Al2Se2S3 (C2/m)

This crystal was built from Ga2Te5 (C2/m) by replacing 60% of the Te by S in an ordered pattern, then replacing Ga by Al, then replacing Te by Se.

How was it computed?
r2SCAN+D3(BJ): meta-GGA DFT (VASP), gave the structure
HSE06+D3(BJ): hybrid DFT (VASP), relaxed for itself
rev-vdW-DF2: plane-wave DFT (VASP), relaxed for itself

Computing times, on virtual CPUs of a shared AMD EPYC server
Method | k-points | One run
r2SCAN+D3(BJ) (VASP) | 6×6×6 | not given
rev-vdW-DF2 (VASP) | 6×6×6 | not given
r2SCAN+D3(BJ) (GPAW, second run) | 6×6×6 | 5.5 min on 2 CPUs
PBE0 (VASP) | 4×4×4 | not given
HSE06+D3(BJ) (VASP) | 4×4×4 | not given
One run is the wall time to compute the 7-atom cell from scratch, at fixed geometry with those k-points, plus any analysis of its bands, orbitals and charges, which differs between methods. Semilocal runs correct the energies, forces and stresses of HSE06+D3(BJ) (VASP) for a coarse k-mesh, and a single run's time leaves them out.

A machine-learned potential finds that this structure, once disturbed, distorts and gains at least 20 meV per atom. The formation energy's elemental references include the S8 molecule. HSE06+D3(BJ) (VASP): In tests on layered crystals, this functional made a layer's own lattice about 1% too small, and put the layers about 3% too close. The HSE06+D3(BJ) k-mesh is coarse, which can put its gap about 0.05 eV off.

What does the calculation predict?
Property | r2SCAN+D3(BJ) | HSE06+D3(BJ) | rev-vdW-DF2
Band gap (eV) | 1.54 | 1.87 | 1.23
Formation energy (eV/atom) | −0.757 | −0.735 | −0.718
Volume per atom (Å³) | 22.50 | 21.21 | 22.47
Bulk modulus (GPa) | 24 | n/a | 24
Harmonic-mean electron mass (m_e) | 0.317 | 0.280 | 0.274
Harmonic-mean hole mass (m_e) | 0.42 | 0.35 | 0.40

In r2SCAN+D3(BJ) the gap is indirect; the valence edge is mainly Se p; the conduction edge is mainly S p and Se p. PBE0 typically makes a semiconductor's gap 0.5 eV too wide. The hybrid PBE0 in the program VASP disagrees on the band gap, giving 2.58 eV.

What is known of its stability?
At 0 K, rev-vdW-DF2 finds it unstable, with imaginary vibration at the zone centre (down to 130i cm⁻¹).

Where are the atoms?
Monoclinic, C2/m (No. 12), with a = 12.476 Å, b = 3.624 Å, c = 8.655 Å, β = 126.4°
Al 4i (0.3710, 0, 0.603)
S 2a (0, 0, 0), 4i (0.1820, 0, 0.593)
Se 4i (0.4149, 0, 0.112)